Relaxed structures: Cd2HgS2Se

Films of Cd2HgS2Se with (010) faces were cut to different thicknesses. Each has the bulk's composition, and bare surfaces. Indices refer to the conventional cell of the ordered crystal (Cm). The in-plane lattice was held at the bulk's, and all atoms relaxed.

The (010) surface of Cd2HgS2Se (Cm), 4.1 Å film, relaxed in r2SCAN:
12
Lattice="12.6869 0 0 -0.0028 5.9679 0 0 0 15.0729" pbc="T T F"
Se 8.442 4.27 6.154
S 0.024 4.234 6.318
S 4.212 4.268 6.399
Cd 10.6 3.202 7.13
Cd 2.111 3.239 7.237
Hg 6.317 3.167 7.202
Cd 8.456 0.255 7.836
Cd 4.258 0.218 7.943
Hg 12.662 0.183 7.87
S 10.557 1.284 8.674
S 6.369 1.25 8.755
Se 2.1 1.286 8.919

The (010) surface of Cd2HgS2Se (Cm), 4.1 Å film, relaxed in LDA:
12
Lattice="12.4273 -0.0001 0 -0.0028 5.8488 0 0 0 15.0729" pbc="T T F"
Se 8.272 4.186 6.171
S 0.024 4.15 6.326
S 4.126 4.186 6.398
Cd 10.385 3.135 7.145
Hg 6.182 3.102 7.209
Cd 2.069 3.174 7.243
Cd 8.284 0.249 7.83
Cd 4.173 0.211 7.928
Hg 12.397 0.177 7.864
S 6.239 1.225 8.747
S 10.341 1.261 8.674
Se 2.06 1.262 8.902

The (010) surface of Cd2HgS2Se (Cm), 6.2 Å film, relaxed in r2SCAN:
18
Lattice="12.6869 0 0 -0.0028 5.9679 0 0 0 17.1459" pbc="T T F"
S 12.661 4.412 6.303
Se 8.491 4.481 6.254
S 4.214 4.468 6.378
Cd 2.111 3.27 6.833
Cd 10.605 3.134 6.865
Hg 6.31 3.259 6.893
Se 2.069 1.317 8.573
S 6.357 1.322 8.573
S 10.601 1.301 8.573
Hg 12.628 5.543 8.573
Cd 4.275 5.791 8.573
Cd 8.468 5.819 8.573
Cd 10.605 3.134 10.281
Cd 2.111 3.27 10.313
Hg 6.31 3.259 10.253
S 12.661 4.412 10.843
S 4.214 4.468 10.768
Se 8.491 4.481 10.892

The (010) surface of Cd2HgS2Se (Cm), 6.2 Å film, relaxed in LDA:
18
Lattice="12.4273 -0.0001 0 -0.0028 5.8488 0 0 0 17.1459" pbc="T T F"
S 12.401 4.337 6.337
Se 8.315 4.394 6.287
S 4.131 4.385 6.406
Cd 10.391 3.085 6.926
Cd 2.064 3.22 6.892
Hg 6.178 3.181 6.954
Se 2.033 1.278 8.573
S 6.229 1.271 8.573
S 10.381 1.26 8.573
Hg 12.365 5.451 8.573
Cd 4.188 5.652 8.573
Cd 8.298 5.68 8.573
Cd 10.391 3.085 10.22
Hg 6.178 3.181 10.192
Cd 2.064 3.22 10.254
S 4.131 4.385 10.74
S 12.401 4.337 10.809
Se 8.315 4.394 10.859

The (010) surface of Cd2HgS2Se (Cm), 8.3 Å film, relaxed in r2SCAN:
24
Lattice="12.6869 0 0 -0.0028 5.9679 0 0 0 19.2188" pbc="T T F"
Se 8.446 4.436 6.156
S 12.676 4.343 6.258
S 4.246 4.422 6.324
Cd 10.573 3.239 7
Cd 2.136 3.322 6.978
Hg 6.318 3.226 7.054
Hg 12.622 5.888 8.209
Cd 8.43 5.937 8.308
Cd 4.312 5.84 8.387
Se 2.127 1.369 8.689
S 6.344 1.363 8.709
S 10.557 1.375 8.652
S -0.001 4.347 10.51
Se 8.469 4.353 10.53
S 4.212 4.359 10.567
Cd 10.657 2.856 10.832
Cd 2.088 2.953 10.91
Hg 6.28 2.904 11.009
Hg 12.663 0.242 12.165
Cd 4.231 0.255 12.219
Cd 8.481 0.339 12.241
S 10.591 1.438 12.894
S 6.334 1.359 12.961
Se 2.103 1.452 13.063

The (010) surface of Cd2HgS2Se (Cm), 8.3 Å film, relaxed in LDA:
24
Lattice="12.4273 -0.0001 0 -0.0028 5.8488 0 0 0 19.2188" pbc="T T F"
Se 8.283 4.355 6.215
S 12.414 4.279 6.312
S 4.152 4.347 6.371
Cd 2.082 3.266 7.034
Hg 6.184 3.18 7.1
Cd 10.369 3.178 7.066
Hg 12.362 5.725 8.304
Cd 8.268 5.808 8.345
Cd 4.215 5.712 8.42
Se 2.082 1.341 8.705
S 6.214 1.331 8.711
S 10.345 1.342 8.677
S -0.001 4.256 10.508
S 4.13 4.267 10.542
Se 8.295 4.265 10.514
Cd 10.43 2.787 10.799
Hg 6.15 2.801 10.915
Cd 2.056 2.883 10.873
Hg 12.399 0.256 12.119
Cd 4.157 0.254 12.153
Cd 8.297 0.341 12.185
S 10.367 1.423 12.847
S 6.202 1.355 12.907
Se 2.071 1.431 13.004
